Relaxed structures: Ta2Sn3SSe9

One point defect at a time was put into Ta2Sn3SSe9: Se vacancy (site 2 of 9); Ta vacancy (site 1 of 2). The perfect cell has 45 atoms. Its lattice was held, and the atoms relaxed.

Ta2Sn3SSe9 (P3m1), relaxed in r2SCAN+D3(BJ) (VASP):
{"group": "P3m1", "cell": {"a": 3.68, "c": 30.953}, "sites": [["S", "1b", "1/3", "2/3", 0.5465], ["Se", "1b", "1/3", "2/3", 0.1489], ["Se", "1b", "1/3", "2/3", 0.3518], ["Se", "1b", "1/3", "2/3", 0.7481], ["Se", "1b", "1/3", "2/3", 0.9508], ["Se", "1c", "2/3", "1/3", 0.0509], ["Se", "1c", "2/3", "1/3", 0.2537], ["Se", "1c", "2/3", "1/3", 0.4519], ["Se", "1c", "2/3", "1/3", 0.646], ["Se", "1c", "2/3", "1/3", 0.853], ["Sn", "1a", 0, 0, 0.2013], ["Sn", "1a", 0, 0, 0.5938], ["Sn", "1a", 0, 0, 0.8005], ["Ta", "1a", 0, 0, 0.0009], ["Ta", "1a", 0, 0, 0.4019]]}

A neutral Se vacancy (site 2 of 9) in Ta2Sn3SSe9 (P3m1), 45-atom cell, relaxed in r2SCAN+D3(BJ) (VASP):
{"group": "P31m", "cell": {"a": 6.374, "c": 30.953}, "sites": [["S", "1a", 0, 0, 0.4535], ["S", "2b", "1/3", "2/3", 0.4535], ["Se", "1a", 0, 0, 0.2526], ["Se", "1a", 0, 0, 0.6478], ["Se", "1a", 0, 0, 0.8496], ["Se", "2b", "1/3", "2/3", 0.0508], ["Se", "2b", "1/3", "2/3", 0.2523], ["Se", "2b", "1/3", "2/3", 0.6477], ["Se", "2b", "1/3", "2/3", 0.8502], ["Se", "3c", 0, 0.2947, 0.9497], ["Se", "3c", 0, 0.332, 0.1476], ["Se", "3c", 0, 0.3333, 0.7451], ["Se", "3c", 0, 0.3334, 0.3539], ["Se", "3c", 0, 0.3334, 0.5478], ["Sn", "3c", 0, 0.666, 0.7975], ["Sn", "3c", 0, 0.6667, 0.4061], ["Sn", "3c", 0, 0.6671, 0.2001], ["Ta", "3c", 0, 0.5984, 0.9957], ["Ta", "3c", 0, 0.6669, 0.5977]]}

A neutral Se vacancy (site 2 of 9) in Ta2Sn3SSe9 (P3m1), 45-atom cell, relaxed in rev-vdW-DF2 (VASP):
{"group": "P31m", "cell": {"a": 6.395, "c": 30.684}, "sites": [["S", "1a", 0, 0, 0.5448], ["S", "2b", "1/3", "2/3", 0.5448], ["Se", "1a", 0, 0, 0.1492], ["Se", "1a", 0, 0, 0.3515], ["Se", "1a", 0, 0, 0.7455], ["Se", "2b", "1/3", "2/3", 0.1484], ["Se", "2b", "1/3", "2/3", 0.3515], ["Se", "2b", "1/3", "2/3", 0.7458], ["Se", "2b", "1/3", "2/3", 0.9481], ["Se", "3c", 0, 0.6666, 0.6473], ["Se", "3c", 0, 0.6667, 0.4536], ["Se", "3c", 0, 0.667, 0.2567], ["Se", "3c", 0, 0.6685, 0.8536], ["Se", "3c", 0, 0.7057, 0.0512], ["Sn", "3c", 0, 0.333, 0.7996], ["Sn", "3c", 0, 0.3334, 0.5936], ["Sn", "3c", 0, 0.3344, 0.2028], ["Ta", "3c", 0, 0.3333, 0.4026], ["Ta", "3c", 0, 0.4014, 0.0042]]}

A neutral Ta vacancy (site 1 of 2) in Ta2Sn3SSe9 (P3m1), 45-atom cell, relaxed in r2SCAN+D3(BJ) (VASP):
{"group": "P31m", "cell": {"a": 6.374, "c": 30.953}, "sites": [["S", "3c", 0, 0.3333, 0.4521], ["Se", "3c", 0, 0.3333, 0.6508], ["Se", "3c", 0, 0.3335, 0.8568], ["Se", "3c", 0, 0.3336, 0.246], ["Se", "3c", 0, 0.3398, 0.0457], ["Se", "3c", 0, 0.6604, 0.9517], ["Se", "3c", 0, 0.6665, 0.7517], ["Se", "3c", 0, 0.6665, 0.1409], ["Se", "3c", 0, 0.6667, 0.5505], ["Se", "3c", 0, 0.6667, 0.3523], ["Sn", "1a", 0, 0, 0.1933], ["Sn", "1a", 0, 0, 0.4045], ["Sn", "1a", 0, 0, 0.8045], ["Sn", "2b", "1/3", "2/3", 0.1933], ["Sn", "2b", "1/3", "2/3", 0.4045], ["Sn", "2b", "1/3", "2/3", 0.8044], ["Ta", "1a", 0, 0, 0.6006], ["Ta", "2b", "1/3", "2/3", 0.6006], ["Ta", "2b", "1/3", "2/3", 0.9987]]}

A neutral Ta vacancy (site 1 of 2) in Ta2Sn3SSe9 (P3m1), 45-atom cell, relaxed in rev-vdW-DF2 (VASP):
{"group": "P31m", "cell": {"a": 6.395, "c": 30.684}, "sites": [["S", "3c", 0, 0.6667, 0.5463], ["Se", "3c", 0, 0.3332, 0.2485], ["Se", "3c", 0, 0.3333, 0.4506], ["Se", "3c", 0, 0.3334, 0.649], ["Se", "3c", 0, 0.3344, 0.8626], ["Se", "3c", 0, 0.3369, 0.0488], ["Se", "3c", 0, 0.6629, 0.9536], ["Se", "3c", 0, 0.6657, 0.14], ["Se", "3c", 0, 0.6667, 0.3482], ["Se", "3c", 0, 0.6669, 0.754], ["Sn", "1a", 0, 0, 0.194], ["Sn", "1a", 0, 0, 0.5953], ["Sn", "1a", 0, 0, 0.8086], ["Sn", "2b", "1/3", "2/3", 0.1943], ["Sn", "2b", "1/3", "2/3", 0.5953], ["Sn", "2b", "1/3", "2/3", 0.8082], ["Ta", "1a", 0, 0, 0.3994], ["Ta", "2b", "1/3", "2/3", 0.0012], ["Ta", "2b", "1/3", "2/3", 0.3994]]}
